Relaxed structures: NbCr2

In NbCr2, a fraction x of the Cr atoms was replaced by Mo. Every composition used one cell of 6 atoms with 4 of these sites, and the atoms and the lattice relaxed.

NbCr2 (Fd-3m), relaxed in r2SCAN (our DFT code):
{"group": "Fd-3m", "origin": 2, "cell": {"a": 6.914}, "sites": [["Cr", "16d", 0, 0, 0.5], ["Nb", "8a", 0.125, 0.125, 0.125]]}

NbCr2 (Fd-3m), relaxed in OFR2 (VASP):
{"group": "Fd-3m", "origin": 2, "cell": {"a": 6.863}, "sites": [["Cr", "16d", 0, 0, 0.5], ["Nb", "8a", 0.125, 0.125, 0.125]]}

NbCr2 (Fd-3m), relaxed in HSE06 (our DFT code):
{"group": "Fd-3m", "origin": 2, "cell": {"a": 6.87}, "sites": [["Cr", "16d", 0, 0, 0.5], ["Nb", "8a", 0.125, 0.125, 0.125]]}

NbCr2 (Fd-3m), relaxed in HSE12s (our DFT code):
{"group": "Fd-3m", "origin": 2, "cell": {"a": 6.85}, "sites": [["Cr", "16d", 0, 0, 0.5], ["Nb", "8a", 0.125, 0.125, 0.125]]}

Nb2Cr3Mo (R-3m), relaxed in PBEsol (our DFT code):
{"group": "R-3m", "cell": {"a": 4.933, "c": 12.246}, "sites": [["Cr", "9e", 0, 0.5, 0], ["Mo", "3b", 0, 0, 0.5], ["Nb", "6c", 0, 0, 0.1229]]}

Nb2Cr3Mo (R-3m), relaxed in OFR2 (VASP):
{"group": "R-3m", "cell": {"a": 4.922, "c": 12.31}, "sites": [["Cr", "9e", 0, 0.5, 0], ["Mo", "3b", 0, 0, 0.5], ["Nb", "6c", 0, 0, 0.1226]]}

Nb2Cr3Mo (R-3m), relaxed in HSE06 (our DFT code):
{"group": "R-3m", "cell": {"a": 4.905, "c": 12.437}, "sites": [["Cr", "9e", 0, 0.5, 0], ["Mo", "3b", 0, 0, 0.5], ["Nb", "6c", 0, 0, 0.1223]]}

Nb2Cr3Mo (R-3m), relaxed in HSE12s (our DFT code):
{"group": "R-3m", "cell": {"a": 4.875, "c": 12.527}, "sites": [["Cr", "9e", 0, 0.5, 0], ["Mo", "3b", 0, 0, 0.5], ["Nb", "6c", 0, 0, 0.1216]]}

NbCrMo (Imma), relaxed in PBEsol (our DFT code):
{"group": "Imma", "cell": {"a": 4.99, "b": 5.137, "c": 7.09}, "sites": [["Cr", "4c", 0.25, 0.25, 0.25], ["Mo", "4a", 0, 0, 0], ["Nb", "4e", 0, 0.25, 0.6219]]}

NbCrMo (Imma), relaxed in OFR2 (VASP):
{"group": "Imma", "cell": {"a": 4.976, "b": 5.167, "c": 7.095}, "sites": [["Cr", "4c", 0.25, 0.25, 0.25], ["Mo", "4a", 0, 0, 0], ["Nb", "4e", 0, 0.25, 0.6218]]}

NbCrMo (Imma), relaxed in HSE06 (our DFT code):
{"group": "Imma", "cell": {"a": 4.952, "b": 5.23, "c": 7.065}, "sites": [["Cr", "4c", 0.25, 0.25, 0.25], ["Mo", "4a", 0, 0, 0], ["Nb", "4e", 0, 0.25, 0.6219]]}

Nb2CrMo3 (R-3m), relaxed in PBEsol (our DFT code):
{"group": "R-3m", "cell": {"a": 5.19, "c": 12.3}, "sites": [["Cr", "3a", 0, 0, 0], ["Mo", "9d", 0, 0.5, 0.5], ["Nb", "6c", 0, 0, 0.3743]]}

Nb2CrMo3 (R-3m), relaxed in OFR2 (VASP):
{"group": "R-3m", "cell": {"a": 5.211, "c": 12.267}, "sites": [["Cr", "3b", 0, 0, 0.5], ["Mo", "9e", 0, 0.5, 0], ["Nb", "6c", 0, 0, 0.1256]]}

Nb2CrMo3 (R-3m), relaxed in HSE06 (our DFT code):
{"group": "R-3m", "cell": {"a": 5.239, "c": 12.159}, "sites": [["Cr", "3a", 0, 0, 0], ["Mo", "9d", 0, 0.5, 0.5], ["Nb", "6c", 0, 0, 0.3749]]}

Nb2CrMo3 (R-3m), relaxed in HSE12s (our DFT code):
{"group": "R-3m", "cell": {"a": 5.255, "c": 12.054}, "sites": [["Cr", "3b", 0, 0, 0.5], ["Mo", "9e", 0, 0.5, 0], ["Nb", "6c", 0, 0, 0.125]]}

NbMo2 (Fd-3m), relaxed in PBEsol (our DFT code):
{"group": "Fd-3m", "origin": 2, "cell": {"a": 7.379}, "sites": [["Mo", "16d", 0, 0, 0.5], ["Nb", "8a", 0.125, 0.125, 0.125]]}

NbMo2 (Fd-3m), relaxed in OFR2 (VASP):
{"group": "Fd-3m", "origin": 2, "cell": {"a": 7.397}, "sites": [["Mo", "16d", 0, 0, 0.5], ["Nb", "8a", 0.125, 0.125, 0.125]]}

NbMo2 (Fd-3m), relaxed in HSE06 (our DFT code):
{"group": "Fd-3m", "origin": 2, "cell": {"a": 7.397}, "sites": [["Mo", "16d", 0, 0, 0.5], ["Nb", "8a", 0.125, 0.125, 0.125]]}

NbMo2 (Fd-3m), relaxed in HSE12s (our DFT code):
{"group": "Fd-3m", "origin": 2, "cell": {"a": 7.385}, "sites": [["Mo", "16d", 0, 0, 0.5], ["Nb", "8a", 0.125, 0.125, 0.125]]}
